Crystal record: TeSeO6 (Pnn2)

TeSeO6 was modelled from TeO3 (Pnna) by replacing 50% of the Te by Se in an ordered pattern.

Method
The geometry is from r2SCAN (our DFT code, 500 eV cutoff) under symmetry constraints. Single-point runs followed with the hybrid HSE06 (our DFT code). Values from PBEsol (our DFT code) and the machine-learned potential MACE-MPA-0 follow a separate relaxation.

Computing times, on virtual CPUs of a shared Intel Xeon server
Method | k-points | One run
r2SCAN (our DFT code) | 5×5×3 | 2.9 min on 1 CPU
PBEsol (our DFT code) | 5×5×3 | 91 s on 1 CPU
r2SCAN+D3(BJ) (our DFT code) | 5×5×3 | 95 s on 1 CPU
TPSSh (VASP) | 3×3×2 | not given
HSE06 (our DFT code) | 3×3×2 | 3.6 min on 1 CPU
MACE-MPA-0 | n/a | 1.9 s on 1 CPU
One run is the wall time to compute the 16-atom cell from scratch, at fixed geometry with those k-points, plus any analysis of its bands, orbitals and charges, which differs between methods.

Spin-orbit coupling is left out of the properties listed below, though the crystal holds Te.

Structure
The crystal is orthorhombic, Pnn2 (No. 34), with a = 4.685 Å, b = 4.926 Å, c = 8.071 Å. Its sites are O 4c (0.768, 0.145, 0.245), 4c (0.211, 0.299, 0.078), 4c (0.285, 0.330, 0.429); Te 2b (1/2, 0, 0.403); Se 2a (0, 0, 0.091). Te has 6 O at 1.92 to 1.99 Å; Se has 6 O at 1.78 to 1.85 Å.

Properties
Property | Method and value
Band gap (eV) | r2SCAN gives 1.85, HSE06 gives 3.02, PBEsol gives 1.20
Formation energy (eV/atom) | r2SCAN gives −0.578, PBEsol gives −0.614, MACE-MPA-0 gives −0.676
Volume per atom (Å³) | r2SCAN gives 11.64, PBEsol gives 11.83, MACE-MPA-0 gives 12.51
Mean static permittivity | r2SCAN gives 10.8
Bulk modulus (GPa) | MACE-MPA-0 gives 81
Harmonic-mean electron mass (m_e) | r2SCAN gives 0.430
Harmonic-mean hole mass (m_e) | r2SCAN gives 2.31

In r2SCAN the gap is direct; the valence edge is mainly O p. AK13 in the program VASP disagrees on the harmonic-mean electron mass, giving 0.641 m_e.

Stability
At 0 K, r2SCAN finds no imaginary vibration at the zone centre. Its r2SCAN energy of mixing from TeO3 and SeO3 in the Pnna structure is +6 meV/atom.